Ga6Al5InAs3Sb9 (Cm)

This crystal was built from Ga2Al2AsSb3 (R3m; itself made from GaSb by substitution) by replacing 16.7% of the Al by In in an ordered pattern.

Structure relaxed by r2SCAN in our DFT code. Also run on that structure: the hybrid PBE0 (VASP). Relaxed separately: PBEsol (our DFT code).

Computing times, on virtual CPUs of a shared Intel Xeon (Granite Rapids) server
Method | k-points | One run
r2SCAN (our DFT code) | 4×4×2 | 3.7 min on 6 CPUs
r2SCAN (VASP) | 4×4×2 | not given
PBEsol (our DFT code) | 4×4×2 | 2.6 min on 4 CPUs
PBE0 (VASP) | 2×2×1 | not given
One run is the wall time to compute the 24-atom cell from scratch, at fixed geometry with those k-points, plus any analysis of its bands, orbitals and charges, which differs between methods.

The crystal is monoclinic, Cm (No. 8), with a = 7.430 Å, b = 12.868 Å, c = 14.237 Å, β = 100.0°. Its sites are In 2a (0.753, 0, 0.2595); Al 4b (0.254, 0.1668, 0.2618), 4b (0.249, 0.3343, 0.7466), 2a (0.249, 0, 0.7467); Ga 4b (0.499, 0.1684, 0.0012), 2a (0.004, 0, 0.0023), 4b (0.499, 0.3318, 0.4911), 2a (0.494, 0, 0.4904); As 4b (0.447, 0.3253, 0.3153), 2a (0.422, 0, 0.3148); Sb 2a (0.686, 0, 0.0595), 4b (0.190, 0.1669, 0.0696), 4b (0.186, 0.3346, 0.5561), 2a (0.184, 0, 0.5561), 2a (0.939, 0, 0.8133), 4b (0.437, 0.1674, 0.8119).

Property | Method and value
Band gap (eV) | r2SCAN gives 0.62, PBE0 gives 1.65, PBEsol gives 0.22
Formation energy (eV/atom) | r2SCAN gives −0.299, PBEsol gives −0.160
Volume per atom (Å³) | r2SCAN gives 27.92, PBEsol gives 27.66
Harmonic-mean electron mass (m_e) | r2SCAN gives 0.091

In r2SCAN the gap is direct in this ordered cell; the valence edge is mainly Sb p.

At 0 K, the machine-learned potential PET-OMat-S finds no imaginary vibration at the zone centre. Its r2SCAN energy of mixing from Ga2Al2AsSb3 and Ga2In2AsSb3 in the R3m structure is −4 meV/atom.